Computed properties of AgSbOTe (P3m1)

This crystal was derived from AgSbOSe (P3m1; itself made from CuSe by substitution) by replacing Se by Te.

The geometry is from PBEsol (VASP, 520 eV cutoff) under symmetry constraints.

Computing times, on virtual CPUs of a shared server
Method | k-points | One run
PBEsol (VASP) | 9×9×2 | 3.5 min on 2 CPUs
r2SCAN (VASP) | 9×9×2 | 16 min on 6 CPUs
One run is the wall time to compute the 12-atom cell from scratch, at fixed geometry with those k-points, plus any analysis of its bands, orbitals and charges, which differs between methods.

The cell's proportions changed by 34% as it relaxed. A machine-learned potential finds that this structure, once disturbed, distorts and gains at least 151 meV per atom. The density of states is a broadened average over interpolated bands, and can be 20% or more from the value at the Fermi level itself.

data_AgSbOTe
_symmetry_space_group_name_H-M 'P3m1'
_symmetry_Int_Tables_number 156
_cell_length_a 3.525
_cell_length_b 3.525
_cell_length_c 23.529
_cell_angle_alpha 90
_cell_angle_beta 90
_cell_angle_gamma 120
loop_
_atom_site_label
_atom_site_fract_x
_atom_site_fract_y
_atom_site_fract_z
O1 0.3333 0.6667 0.6332
O2 0.3333 0.6667 0.4297
O3 0.3333 0.6667 0.9298
Te1 0 0 0.7715
Te2 0.6667 0.3333 0.2983
Te3 0.3333 0.6667 0.0136
Ag1 0 0 0.2136
Ag2 0 0 0.5552
Ag3 0 0 0.8843
Sb1 0.6667 0.3333 0.6759
Sb2 0.6667 0.3333 0.1273
Sb3 0.6667 0.3333 0.4674

Property | PBEsol
Formation energy (eV/atom) | −0.153
Volume per atom (Å³) | 21.10
Density of states within 0.4 eV of E_F (states/eV per atom) | 0.40

It has no band gap in PBEsol. The machine-learned potential MACE-MPA-0 has no result, as it relaxes the crystal to another structure.